MnCoPtNi (P4/mmm)

This crystal was modelled from FeCoPtNi (P4/mmm; itself made from FePt2Ni by substitution) by replacing Fe by Mn.

The geometry is from PBE (420 eV cutoff) under symmetry constraints. Values from the machine-learned potential PET-OMat-S follow a separate relaxation.

Computing times, on virtual CPUs of a shared Intel Xeon (Granite Rapids) server
Method | k-points | Work | Runs | Total CPU time
PBE | 9×9×3 or 11×11×6 | 4 cells of 8 to 16 atoms, relaxed | 32 | 1.9 h
PET-OMat-S | n/a | 4 cells of 8 to 16 atoms, relaxed, some with phonons and elastic constants | 156 | 0.9 min
This crystal was computed as one of a series. A total includes any relaxation, mostly from another method's geometry, and further runs for band edges, spin states, other properties or references, whose cells and meshes can differ.

The formation energy's elemental references include antiferromagnetic fcc Mn. The density of states is a broadened average over interpolated bands, and can be 20% or more from the value at the Fermi level itself. Bulk MnCoPtNi (MnCoPtNi) was computed with parallel spins. At its relaxed geometry under PBE, the lower of two antiparallel starts ends within 15 meV per magnetic atom, so the true order is left open.

data_MnCoPtNi
_symmetry_space_group_name_H-M 'P4/mmm'
_symmetry_Int_Tables_number 123
_cell_length_a 3.775
_cell_length_b 3.775
_cell_length_c 7.074
_cell_angle_alpha 90
_cell_angle_beta 90
_cell_angle_gamma 90
loop_
_atom_site_label
_atom_site_fract_x
_atom_site_fract_y
_atom_site_fract_z
Mn1 0 0 0.2703
Co1 0 0.5 0.5
Ni1 0.5 0.5 0.267
Pt1 0 0.5 0

At 0 K, PET-OMat-S finds no imaginary vibration in a supercell of 32 atoms.

Formation energy (eV/atom): PBE gives −0.114, PET-OMat-S gives −0.132
Spin moment per atom (μB): PBE gives 1.31
Volume per atom (Å³): PBE gives 12.60, PET-OMat-S gives 12.55
Bulk modulus (GPa): PET-OMat-S gives 166
Density of states within 0.4 eV of E_F (states/eV per atom): PBE gives 1.13

It has no band gap in PBE, and the states at the Fermi level are mainly Co d, Mn d and Ni d.